Relaxed structures: LiNbO2

One point defect at a time was put into LiNbO2: O vacancy; Nb vacancy; O interstitial. The perfect cell has 32 atoms. Its lattice was held, and the atoms relaxed.

A neutral O interstitial in LiNbO2 (P63/mmc), 32-atom cell, relaxed in r2SCAN:
{"group": "P3m1", "cell": {"a": 5.806, "c": 10.436}, "sites": [["Li", "1b", "1/3", "2/3", 0.0064], ["Li", "1b", "1/3", "2/3", 0.4981], ["Li", "3d", 0.3432, 0.1716, 0.5022], ["Li", "3d", 0.3517, 0.1758, 0.9952], ["Nb", "1a", 0, 0, 0.7493], ["Nb", "1c", "2/3", "1/3", 0.2484], ["Nb", "3d", 0.0009, 0.5004, 0.7488], ["Nb", "3d", 0.1555, 0.3109, 0.2498], ["O", "1a", 0, 0, 0.1233], ["O", "1a", 0, 0, 0.3819], ["O", "1b", "1/3", "2/3", 0.2172], ["O", "1c", "2/3", "1/3", 0.6225], ["O", "1c", "2/3", "1/3", 0.8732], ["O", "3d", 0.1668, 0.3337, 0.876], ["O", "3d", 0.1669, 0.3337, 0.6222], ["O", "3d", 0.5058, 0.0116, 0.3777], ["O", "3d", 0.5196, 0.0392, 0.1167]]}

A neutral O interstitial in LiNbO2 (P63/mmc), 32-atom cell, relaxed in LDA:
{"group": "P3m1", "cell": {"a": 5.741, "c": 10.225}, "sites": [["Li", "1b", "1/3", "2/3", 0.0058], ["Li", "1b", "1/3", "2/3", 0.4983], ["Li", "3d", 0.3407, 0.1704, 0.5024], ["Li", "3d", 0.3512, 0.1756, 0.9953], ["Nb", "1a", 0, 0, 0.7497], ["Nb", "1c", "2/3", "1/3", 0.2501], ["Nb", "3d", 0.0008, 0.5004, 0.749], ["Nb", "3d", 0.1561, 0.3122, 0.2498], ["O", "1a", 0, 0, 0.1223], ["O", "1a", 0, 0, 0.3841], ["O", "1b", "1/3", "2/3", 0.2089], ["O", "1c", "2/3", "1/3", 0.6215], ["O", "1c", "2/3", "1/3", 0.8742], ["O", "3d", 0.1667, 0.3335, 0.6216], ["O", "3d", 0.1669, 0.3338, 0.8773], ["O", "3d", 0.5036, 0.0072, 0.3788], ["O", "3d", 0.5211, 0.0421, 0.1162]]}
